Relaxed structures: NiO

In NiO, every Ni atom was replaced by Cu, Ge or Pb. Each began in the structure of NiO, and the atoms and the lattice relaxed within its symmetry.

CuO (Fm-3m), unstable to distortion according to a learned potential, relaxed in PBEsol:
{"group": "Fm-3m", "cell": {"a": 4.174}, "sites": [["Cu", "4a", 0, 0, 0], ["O", "4b", 0, 0, 0.5]]}

GeO (Fm-3m), unstable to distortion according to a learned potential, relaxed in PBEsol:
{"group": "Fm-3m", "cell": {"a": 4.698}, "sites": [["Ge", "4a", 0, 0, 0], ["O", "4b", 0, 0, 0.5]]}

GeO (R-3m), held on the lattice of NiO, relaxed in PBEsol:
{"group": "R-3m", "cell": {"a": 2.923, "c": 7.087}, "sites": [["Ge", "3b", 0, 0, 0.5], ["O", "3a", 0, 0, 0]]}
